Crystal record: Ti4BN3 (Pm-3m)

This crystal was built from Zr4BN3 (Pm-3m) by replacing Zr by Ti.

The geometry is from r2SCAN (our DFT code, 500 eV cutoff) under symmetry constraints. Values from PBEsol (our DFT code) and the machine-learned potential PET-MAD-S 1.6 follow a separate relaxation.

Computing times, on virtual CPUs of a shared AMD EPYC server
Method | k-points | One run
r2SCAN (our DFT code) | 8×8×8 | 19 s on 1 CPU
PBEsol (our DFT code) | 8×8×8 | 13 s on 1 CPU
v2-sregTM (VASP) | 8×8×8 | not given
LAK (VASP) | 8×8×8 | not given
HSE06 (our DFT code) | 7×7×7 | 34 s on 2 CPUs
PET-MAD-S 1.6 | n/a | under 1 s on 1 CPU
One run is the wall time to compute the 8-atom cell from scratch, at fixed geometry with those k-points, plus any analysis of its bands, orbitals and charges, which differs between methods.

The resistivity is only the part that phonons cause in a perfect, ordered crystal, by the Boltzmann equation with harmonic phonons and no thermal expansion. In tests, half of 74 compounds measured 1.1 to 2 times r2SCAN's value, or 1.2 to 2.1 times PBEsol's, in part from their defects. A quarter measured more, carbides often several times as much, and a few about a third less than was computed. The density of states is a broadened average over interpolated bands, and can be 20% or more from the value at the Fermi level itself.

{"space_group": "Pm-3m (No. 221)", "abc_angstrom": [4.289, 4.289, 4.289], "angles": [90, 90, 90], "sites": [["B", "1b", 0.5, 0.5, 0.5], ["N", "3d", 0, 0, 0.5], ["Ti", "1a", 0, 0, 0], ["Ti", "3c", 0, 0.5, 0.5]]}

Property | r2SCAN | PBEsol | PET-MAD-S 1.6
Formation energy (eV/atom) | −1.637 | −1.603 | −1.671
Volume per atom (Å³) | 9.86 | 9.66 | 9.95
Resistivity from phonons at 300 K (mean over directions), in μΩ cm | 26.3 | 22.9 | n/a
Bulk modulus (GPa) | n/a | 271 | 252
Density of states at E_F (states/eV per atom) | 0.34 | 0.36 | n/a
Shear modulus (GPa) | n/a | 187 | 175

It has no band gap in r2SCAN, and the states at the Fermi level are mainly Ti d. It has none in HSE06 either.

At 0 K, r2SCAN finds no imaginary vibration in a supercell of 216 atoms.